Crystal record: Ta5Cr4Ni (P4/mmm)

This crystal was modelled from Ta5Mn4Fe (P4/mmm) by replacing Fe by Ni, then replacing Mn by Cr.

How was it computed?
We optimised the atoms and lattice with plane-wave r2SCAN in our DFT code, keeping the symmetry. For comparison we relaxed it with the hybrid HSE06 (our DFT code) and PBEsol (our DFT code).

Computing times, on virtual CPUs of a shared Intel Xeon server
Method | k-points | One run
r2SCAN (our DFT code) | 11×11×2 | 1.7 min on 1 CPU
r2SCAN (VASP) | 11×11×2 | not given
PBEsol (our DFT code) | 11×11×2 | 67 s on 1 CPU
r2SCAN (our DFT code, second run) | 11×11×2 | 64 s on 1 CPU
MS1 (VASP) | 11×11×2 | not given
HSE06 (our DFT code) | 10×10×2 | 90 s on 6 CPUs
HISS (our DFT code) | 10×10×2 | 1.8 min on 6 CPUs
One run is the wall time to compute the 10-atom cell from scratch, at fixed geometry with those k-points, plus any analysis of its bands, orbitals and charges, which differs between methods.

The properties listed below are for a state with no moment on Cr or Ni. HSE06 tends to make a metal's bands too wide and its moments too large, so a GGA is often nearer to measurement. The density of states is a broadened average over interpolated bands, and can be 20% or more from the value at the Fermi level itself.

Where are the atoms?
The crystal is tetragonal (P4/mmm). Its primitive cell in extended XYZ format, in Å:
10
Lattice="-3.0955 0 0 0 -3.0955 0 0 0 15.2125" pbc="T T T"
Cr -1.548 -1.548 1.535
Cr -1.548 -1.548 13.677
Cr -1.548 -1.548 4.642
Cr -1.548 -1.548 10.571
Ni -1.548 -1.548 7.606
Ta 0 0 0
Ta 0 0 3.073
Ta 0 0 12.14
Ta 0 0 6.076
Ta 0 0 9.137

What does the calculation predict?
Method | Formation energy (eV/atom) | Volume per atom (Å³) | Density of states at E_F (states/eV per atom) | Highest phonon at Γ (cm⁻¹)
r2SCAN | 0.046 | 14.58 | 0.94 | n/a
HSE06 | 0.305 | 14.54 | 0.57 | n/a
PBEsol | −0.045 | 14.31 | 1.00 | 294

It has no band gap in r2SCAN, and the states at the Fermi level are mainly Cr d and Ta d. It has none in HSE06 or HISS either.

What is known of its stability?
At 0 K, PBEsol finds no imaginary vibration at the zone centre, though the machine-learned potential PET-OMat-S finds it unstable, with imaginary vibration in a supercell of 40 atoms (down to 40i cm⁻¹). In r2SCAN it is unstable against its elements.